Relaxed structures: CuIn2S2Se2

In CuIn2S2Se2, one Se atom in 10 was replaced by As or Br. All runs used one cell of 35 atoms, in which the atoms and the lattice relaxed.

CuIn2S2Se2 (C2), relaxed in r2SCAN+D3(BJ)-ATM:
{"group": "C2", "cell": {"a": 7.72, "b": 11.358, "c": 5.454, "beta": 134.41}, "sites": [["Cu", "2a", 0, 0.9998, 0], ["In", "2a", 0, 0.5044, 0], ["In", "2b", 0, 0.7634, 0.5], ["S", "4c", 0.247, 0.3812, 0.9641], ["Se", "4c", 0.2024, 0.1378, 0.4638]]}

CuIn2S2Se2 (C2), relaxed in HSE06:
{"group": "C2", "cell": {"a": 7.664, "b": 11.678, "c": 5.42, "beta": 133.85}, "sites": [["Cu", "2a", 0, 0.9998, 0], ["In", "2a", 0, 0.5046, 0], ["In", "2b", 0, 0.7664, 0.5], ["S", "4c", 0.2463, 0.3812, 0.9684], ["Se", "4c", 0.2076, 0.1362, 0.4664]]}

Br substituting for Se in CuIn2S2Se2 (C2), 1 in 10, relaxed in r2SCAN:
35
Lattice="-3.8105 -5.6852 7.9123 -3.8422 5.7581 7.9481 -7.7851 -5.712 -4.002" pbc="T T T"
Br -7.809 -4.175 -2.026
S -1.905 -1.348 -0.141
In -7.762 -5.752 0.176
In -9.687 -2.67 1.929
Se -7.516 -4.096 2.111
S -9.583 -7.031 3.806
Cu -7.739 -5.678 3.946
S -5.713 -1.302 3.85
In -7.771 0.098 3.935
S -9.794 -1.36 4.044
S -2.064 -1.32 4.029
Cu -3.887 0.047 3.966
Se -7.926 -4.136 5.794
Se -4.044 1.587 5.807
In -9.453 -8.242 5.939
In -5.806 -2.643 5.939
Se -11.384 -4.095 6.041
Se -3.657 -4.124 6.053
Se -7.517 1.558 6.076
S -13.423 -6.977 7.776
S -9.554 -1.318 7.827
Cu -11.59 -5.636 7.88
Cu -7.722 0.032 7.947
In -3.847 0.106 7.936
S -9.754 -6.985 8.031
In -7.706 -5.554 7.96
S -5.886 -1.311 8.037
Se -11.797 -4.09 9.738
Se -7.9 1.617 9.755
In -9.629 -2.662 9.935
In -5.752 3.071 9.897
Se -7.459 -4.065 10.058
In -7.691 0.135 11.879
S -9.749 -1.266 11.99
Cu -7.651 -0.157 15.507

Br substituting for Se in CuIn2S2Se2 (C2), 1 in 10, relaxed in PBEsol:
35
Lattice="-3.7462 -5.6103 7.7779 -3.7871 5.6848 7.8102 -7.6793 -5.6305 -3.9418" pbc="T T T"
Br -7.726 -4.129 -2.045
S -1.861 -1.349 -0.193
In -7.649 -5.677 0.171
Se -4.066 -4.065 1.762
In -9.555 -2.621 1.891
Se -7.351 -4.002 2.081
S -9.436 -6.952 3.669
S -5.616 -1.313 3.722
Cu -7.63 -5.602 3.86
Cu -3.833 0.045 3.894
In -7.657 0.096 3.863
S -9.669 -1.356 4.028
S -2.054 -1.327 4.016
Se -7.873 -4.057 5.674
Se -4.045 1.596 5.688
In -9.303 -8.125 5.822
In -5.718 -2.615 5.836
Se -11.162 -4 5.945
Se -3.531 -4.034 5.964
Se -7.337 1.57 5.984
S -13.217 -6.898 7.577
S -9.402 -1.321 7.631
Cu -11.42 -5.555 7.737
In -7.588 -5.486 7.822
Cu -7.613 0.033 7.801
In -3.791 0.107 7.801
S -9.631 -6.915 7.936
S -5.818 -1.313 7.951
Se -11.685 -4.006 9.551
In -5.674 3.029 9.724
In -9.487 -2.626 9.76
Se -7.291 -3.981 9.898
In -7.579 0.132 11.683
S -9.626 -1.269 11.837
Cu -7.521 -0.107 15.301

Br substituting for Se in CuIn2S2Se2 (C2), 1 in 10, relaxed in r2SCAN+D3(BJ)-ATM:
35
Lattice="-3.7796 -5.6547 7.8298 -3.8119 5.7249 7.8631 -7.7465 -5.6789 -3.9702" pbc="T T T"
Br -7.784 -4.147 -2.03
S -1.889 -1.351 -0.162
In -7.718 -5.725 0.164
Se -4.055 -4.106 1.785
In -9.631 -2.655 1.901
Se -7.455 -4.058 2.079
S -9.525 -7.002 3.728
S -5.673 -1.309 3.78
Cu -7.692 -5.648 3.893
Cu -3.862 0.049 3.924
In -7.722 0.091 3.885
S -9.736 -1.363 4.022
S -2.053 -1.324 4.011
Se -7.892 -4.104 5.727
Se -4.037 1.596 5.744
In -9.396 -8.197 5.864
In -5.766 -2.633 5.875
Se -11.294 -4.055 5.969
Se -3.609 -4.086 5.994
Se -7.451 1.562 6.007
S -13.336 -6.949 7.66
S -9.489 -1.324 7.709
Cu -11.517 -5.602 7.788
In -7.653 -5.533 7.874
Cu -7.671 0.029 7.857
In -3.818 0.101 7.852
S -9.696 -6.96 7.961
S -5.846 -1.318 7.977
Se -11.738 -4.052 9.626
In -9.561 -2.651 9.823
In -5.711 3.048 9.791
Se -7.384 -4.029 9.951
In -7.634 0.128 11.755
S -9.684 -1.272 11.882
Cu -7.584 -0.142 15.366
